NbVSb4 (Cm)

The starting structure is a calculated one from the Open Quantum Materials Database.

r2SCAN: meta-GGA DFT (our DFT code), gave the structure
HSE06: hybrid DFT (our DFT code), at the r2SCAN geometry
PBEsol: plane-wave DFT (our DFT code), relaxed for itself
MACE-MPA-0: machine-learned potential, relaxed for itself

Computing times, on virtual CPUs of a shared AMD EPYC server
Method | k-points | One run
r2SCAN (our DFT code) | 11×11×6 | 3.6 min on 1 CPU
r2SCAN (VASP) | 11×11×6 | not given
PBEsol (our DFT code) | 11×11×6 | 2.3 min on 1 CPU
r2SCAN (our DFT code, second run) | 11×11×6 | 2.7 min on 1 CPU
r2SCAN-L (VASP) | 11×11×6 | not given
HSE06 (our DFT code) | 10×10×6 | 3 min on 12 CPUs
HISS (our DFT code) | 10×10×6 | 5.4 min on 12 CPUs
MACE-MPA-0 | n/a | under 1 s on 1 CPU
PBEsol+DMFT (w2dynamics) | 10×10×10 | not given
One run is the wall time to compute the 6-atom cell from scratch, at fixed geometry with those k-points, plus any analysis of its bands, orbitals and charges, which differs between methods. DMFT's k-points and times are for primitive cells, which can have fewer atoms, and one run covers its bands and all the iterations of its loop.

HSE06 tends to make a metal's bands too wide and its moments too large, so a GGA is often nearer to measurement. The density of states is a broadened average over interpolated bands, and can be 20% or more from the value at the Fermi level itself.

Formation energy (eV/atom): r2SCAN gives −0.203, PBEsol gives −0.233, MACE-MPA-0 gives −0.163
Volume per atom (Å³): r2SCAN gives 21.93, PBEsol gives 21.23, MACE-MPA-0 gives 21.97
Bulk modulus (GPa): PBEsol gives 105, MACE-MPA-0 gives 92
Density of states at E_F (states/eV per atom): r2SCAN gives 0.19, HSE06 gives 0.12, PBEsol gives 0.22
Shear modulus (GPa): PBEsol gives 73, MACE-MPA-0 gives 46
Debye temperature from elasticity (K): PBEsol gives 355, MACE-MPA-0 gives 284
Highest phonon at Γ (cm⁻¹): PBEsol gives 279, MACE-MPA-0 gives 220

It has no band gap in r2SCAN, and the states at the Fermi level are mainly V d and Nb d. It has none in HSE06 or HISS either. Dynamical mean-field theory (PBEsol+DMFT in w2dynamics; U = 3 eV and J = 0.48 eV on Nb d; U = 4.9 eV and J = 0.64 eV on V d; a static U of 2 eV on Sb p) describes the paramagnet at 600 K. Such results depend on U and J, and some true Mott insulators stay metals. The paramagnet is a Fermi liquid. It has a mass enhancement of 1.2 and no large unscreened d moment.

At 0 K, PBEsol finds no imaginary vibration at the zone centre.

Monoclinic, Cm (No. 8), with a = 10.165 Å, b = 3.646 Å, c = 8.241 Å, β = 120.5°
V 2a (0.6990, 0, 0.621)
Nb 2a (0.0003, 0, 0.001)
Sb 2a (0.7041, 0, 0.281), 2a (0.4416, 0, 0.697), 2a (0.2510, 0, 0.914), 2a (0.0074, 0, 0.360)